Relaxed structures: Ga6N5P

A uniaxial stress strained Ga6N5P along [010]. Positive strain is tensile. Indices refer to the conventional cell of the ordered crystal (Cm). The atoms and the rest of the lattice relaxed, so that the only stress is the imposed one.

Ga6N5P (Cm), relaxed in PBEsol (VASP):
{"group": "Cm", "cell": {"a": 17.176, "b": 3.28, "c": 5.371, "beta": 90.32}, "sites": [["Ga", "2a", 0.0555, 0.5, 0.4917], ["Ga", "2a", 0.109, 0, 0.9927], ["Ga", "2a", 0.2065, 0, 0.4871], ["Ga", "2a", 0.2776, 0.5, 0.0548], ["Ga", "2a", 0.4038, 0.5, 0.4859], ["Ga", "2a", 0.4462, 0, 0.9905], ["N", "2a", 0.0558, 0.5, 0.1192], ["N", "2a", 0.1034, 0, 0.6227], ["N", "2a", 0.2165, 0, 0.1296], ["N", "2a", 0.394, 0.5, 0.1217], ["N", "2a", 0.4509, 0, 0.6204], ["P", "2a", 0.2807, 0.5, 0.6339]]}

Ga6N5P (Cm), +1.5% uniaxial strain along [010], relaxed in PBEsol (VASP):
{"group": "Cm", "cell": {"a": 17.091, "b": 3.328, "c": 5.359, "beta": 90.3}, "sites": [["Ga", "2a", 0.0556, 0.5, 0.492], ["Ga", "2a", 0.109, 0, 0.9927], ["Ga", "2a", 0.2067, 0, 0.4875], ["Ga", "2a", 0.2776, 0.5, 0.0557], ["Ga", "2a", 0.4039, 0.5, 0.4869], ["Ga", "2a", 0.4462, 0, 0.991], ["N", "2a", 0.0564, 0.5, 0.1186], ["N", "2a", 0.1027, 0, 0.6219], ["N", "2a", 0.2171, 0, 0.129], ["N", "2a", 0.3946, 0.5, 0.1214], ["N", "2a", 0.4503, 0, 0.62], ["P", "2a", 0.2799, 0.5, 0.6333]]}

Ga6N5P (Cm), +3% uniaxial strain along [010], relaxed in PBEsol (VASP):
{"group": "Cm", "cell": {"a": 17.001, "b": 3.378, "c": 5.347, "beta": 90.28}, "sites": [["Ga", "2a", 0.0557, 0.5, 0.4922], ["Ga", "2a", 0.1091, 0, 0.9926], ["Ga", "2a", 0.2069, 0, 0.4879], ["Ga", "2a", 0.2776, 0.5, 0.0566], ["Ga", "2a", 0.404, 0.5, 0.488], ["Ga", "2a", 0.4462, 0, 0.9914], ["N", "2a", 0.0571, 0.5, 0.1181], ["N", "2a", 0.1019, 0, 0.621], ["N", "2a", 0.2176, 0, 0.1285], ["N", "2a", 0.3952, 0.5, 0.1212], ["N", "2a", 0.4497, 0, 0.6197], ["P", "2a", 0.279, 0.5, 0.6327]]}

Ga6N5P (Cm), +4.5% uniaxial strain along [010], relaxed in PBEsol (VASP):
{"group": "Cm", "cell": {"a": 16.916, "b": 3.427, "c": 5.335, "beta": 90.25}, "sites": [["Ga", "2a", 0.0557, 0.5, 0.4924], ["Ga", "2a", 0.1091, 0, 0.9926], ["Ga", "2a", 0.207, 0, 0.4882], ["Ga", "2a", 0.2777, 0.5, 0.0574], ["Ga", "2a", 0.4042, 0.5, 0.4889], ["Ga", "2a", 0.4463, 0, 0.9918], ["N", "2a", 0.0577, 0.5, 0.1177], ["N", "2a", 0.1011, 0, 0.6204], ["N", "2a", 0.2182, 0, 0.128], ["N", "2a", 0.3958, 0.5, 0.1211], ["N", "2a", 0.4491, 0, 0.6194], ["P", "2a", 0.2781, 0.5, 0.6321]]}

Ga6N5P (Cm), +4.5% uniaxial strain along [010], relaxed in r2SCAN (VASP):
{"group": "Cm", "cell": {"a": 16.945, "b": 3.44, "c": 5.346, "beta": 90.21}, "sites": [["Ga", "2a", 0.0538, 0.5, 0.0078], ["Ga", "2a", 0.096, 0, 0.5106], ["Ga", "2a", 0.2224, 0, 0.9445], ["Ga", "2a", 0.2927, 0.5, 0.5116], ["Ga", "2a", 0.3908, 0.5, 0.0069], ["Ga", "2a", 0.4442, 0, 0.507], ["N", "2a", 0.051, 0.5, 0.3806], ["N", "2a", 0.1043, 0, 0.8787], ["N", "2a", 0.2817, 0.5, 0.8718], ["N", "2a", 0.3987, 0.5, 0.3797], ["N", "2a", 0.4423, 0, 0.8821], ["P", "2a", 0.2222, 0, 0.3687]]}

Ga6N5P (Cm), +4.5% uniaxial strain along [010], other dimensions held, relaxed in PBEsol (VASP):
{"group": "Cm", "cell": {"a": 17.176, "b": 3.427, "c": 5.371, "beta": 90.32}, "sites": [["Ga", "2a", 0.0556, 0.5, 0.4932], ["Ga", "2a", 0.1091, 0, 0.9932], ["Ga", "2a", 0.2069, 0, 0.4883], ["Ga", "2a", 0.2774, 0.5, 0.0559], ["Ga", "2a", 0.404, 0.5, 0.4884], ["Ga", "2a", 0.4464, 0, 0.9922], ["N", "2a", 0.0571, 0.5, 0.1182], ["N", "2a", 0.1021, 0, 0.6205], ["N", "2a", 0.2176, 0, 0.1285], ["N", "2a", 0.3953, 0.5, 0.1212], ["N", "2a", 0.4498, 0, 0.6193], ["P", "2a", 0.2787, 0.5, 0.631]]}
